Relaxed structures: InP

The outermost plane of P on both faces of a (110) film of InP was replaced by N, As or Sb. The film has 8 atoms in its cell. They relaxed, at the in-plane lattice that an earlier step gave it.

A (110) film of InP, about 8 Å thick, with N for the outermost P, relaxed in PBEsol (VASP):
8
Lattice="5.8736 0 0 0 4.1532 0 0 0 19.7294" pbc="T T F"
N 4.206 0 7.199
In 3.444 2.077 7.343
In 5.709 0 8.707
P 1.324 2.077 8.775
P 4.26 0 10.954
In 2.773 2.077 11.022
In 0.508 0 12.387
N 1.27 2.077 12.531
